Relaxed structures: Co

Shear strain was applied to pure Co between [1-100] and [0001]. The strain is the decrease of the right angle between them, in hundredths of a radian. Only the atoms relaxed in the strained cells.

Co (P63/mmc), spin-polarized, relaxed in rMS-RPBEl (VASP):
{"group": "P6_3/mmc", "cell": {"a": 2.467, "c": 4.003}, "sites": [["Co", "2c", "1/3", "2/3", 0.25]]}

Co (P63/mmc), +1.5% shear strain between [1-100] and [0001], spin-polarized, relaxed in PBEsol (our DFT code):
{"group": "C2/m", "cell": {"a": 4.257, "b": 2.458, "c": 3.967, "beta": 90.86}, "sites": [["Co", "4i", 0.1668, 0.5, 0.25]]}

Co (P63/mmc), +1.5% shear strain between [1-100] and [0001], spin-polarized, relaxed in AM05 (Quantum ESPRESSO):
{"group": "C2/m", "cell": {"a": 4.247, "b": 2.452, "c": 3.964, "beta": 90.86}, "sites": [["Co", "4i", 0.1668, 0.5, 0.25]]}

Co (P63/mmc), +1.5% shear strain between [1-100] and [0001], spin-polarized, relaxed in r2SCAN (our DFT code):
{"group": "C2/m", "cell": {"a": 4.275, "b": 2.468, "c": 4.019, "beta": 90.86}, "sites": [["Co", "4i", 0.1668, 0.5, 0.25]]}

Co (P63/mmc), +1.5% shear strain between [1-100] and [0001], spin-polarized, relaxed in rMS-RPBEl (VASP):
{"group": "C2/m", "cell": {"a": 4.275, "b": 2.468, "c": 4.005, "beta": 90.86}, "sites": [["Co", "4i", 0.1668, 0.5, 0.25]]}

Co (P63/mmc), +1.5% shear strain between [1-100] and [0001], spin-polarized, relaxed in HSE06 (our DFT code) (doubtful):
{"group": "C2/m", "cell": {"a": 4.319, "b": 2.494, "c": 4.463, "beta": 90.86}, "sites": [["Co", "4i", 0.1667, 0.5, 0.25]]}

Co (P63/mmc), +1.5% shear strain between [1-100] and [0001], spin-polarized, relaxed in LDA (CP2K):
{"group": "C2/m", "cell": {"a": 4.223, "b": 2.438, "c": 3.936, "beta": 90.86}, "sites": [["Co", "4i", 0.1668, 0.5, 0.25]]}

Co (P63/mmc), +3% shear strain between [1-100] and [0001], spin-polarized, relaxed in PBEsol (our DFT code):
{"group": "C2/m", "cell": {"a": 4.258, "b": 2.458, "c": 3.967, "beta": 91.72}, "sites": [["Co", "4i", 0.1671, 0.5, 0.25]]}

Co (P63/mmc), +3% shear strain between [1-100] and [0001], spin-polarized, relaxed in AM05 (Quantum ESPRESSO):
{"group": "C2/m", "cell": {"a": 4.247, "b": 2.452, "c": 3.964, "beta": 91.72}, "sites": [["Co", "4i", 0.1671, 0.5, 0.25]]}

Co (P63/mmc), +3% shear strain between [1-100] and [0001], spin-polarized, relaxed in r2SCAN (our DFT code):
{"group": "C2/m", "cell": {"a": 4.275, "b": 2.468, "c": 4.019, "beta": 91.72}, "sites": [["Co", "4i", 0.1674, 0.5, 0.2499]]}

Co (P63/mmc), +3% shear strain between [1-100] and [0001], spin-polarized, relaxed in rMS-RPBEl (VASP):
{"group": "C2/m", "cell": {"a": 4.276, "b": 2.468, "c": 4.006, "beta": 91.72}, "sites": [["Co", "4i", 0.1673, 0.5, 0.2499]]}

Co (P63/mmc), +3% shear strain between [1-100] and [0001], spin-polarized, relaxed in HSE06 (our DFT code) (doubtful):
{"group": "C2/m", "cell": {"a": 4.32, "b": 2.494, "c": 4.463, "beta": 91.73}, "sites": [["Co", "4i", 0.1668, 0.5, 0.25]]}

Co (P63/mmc), +3% shear strain between [1-100] and [0001], spin-polarized, relaxed in LDA (CP2K):
{"group": "C2/m", "cell": {"a": 4.224, "b": 2.438, "c": 3.936, "beta": 91.72}, "sites": [["Co", "4i", 0.1671, 0.5, 0.25]]}

Co (P63/mmc), +4.5% shear strain between [1-100] and [0001], spin-polarized, relaxed in PBEsol (our DFT code):
{"group": "C2/m", "cell": {"a": 4.258, "b": 2.458, "c": 3.968, "beta": 92.58}, "sites": [["Co", "4i", 0.1678, 0.5, 0.2499]]}

Co (P63/mmc), +4.5% shear strain between [1-100] and [0001], spin-polarized, relaxed in AM05 (Quantum ESPRESSO):
{"group": "C2/m", "cell": {"a": 4.248, "b": 2.452, "c": 3.965, "beta": 92.58}, "sites": [["Co", "4i", 0.1678, 0.5, 0.2499]]}

Co (P63/mmc), +4.5% shear strain between [1-100] and [0001], spin-polarized, relaxed in r2SCAN (our DFT code) (doubtful: the cells may differ in a second way, such as a distortion that only some of them made, so their differences needn't come from the stated change):
{"group": "C2/m", "cell": {"a": 4.276, "b": 2.468, "c": 4.02, "beta": 92.58}, "sites": [["Co", "4i", 0.1728, 0.5, 0.2437]]}

Co (P63/mmc), +4.5% shear strain between [1-100] and [0001], spin-polarized, relaxed in rMS-RPBEl (VASP) (doubtful: the cells may differ in a second way, such as a distortion that only some of them made, so their differences needn't come from the stated change):
{"group": "C2/m", "cell": {"a": 4.276, "b": 2.468, "c": 4.006, "beta": 92.58}, "sites": [["Co", "4i", 0.1741, 0.5, 0.2441]]}

Co (P63/mmc), +4.5% shear strain between [1-100] and [0001], spin-polarized, relaxed in HSE06 (our DFT code) (doubtful: it relaxed to a cell whose proportions differ from the given one's by over 8%):
{"group": "C2/m", "cell": {"a": 4.32, "b": 2.494, "c": 4.464, "beta": 92.59}, "sites": [["Co", "4i", 0.1387, 0.5, 0.2527]]}

Co (P63/mmc), +4.5% shear strain between [1-100] and [0001], spin-polarized, relaxed in LDA (CP2K):
{"group": "C2/m", "cell": {"a": 4.224, "b": 2.438, "c": 3.936, "beta": 92.58}, "sites": [["Co", "4i", 0.1676, 0.5, 0.2499]]}
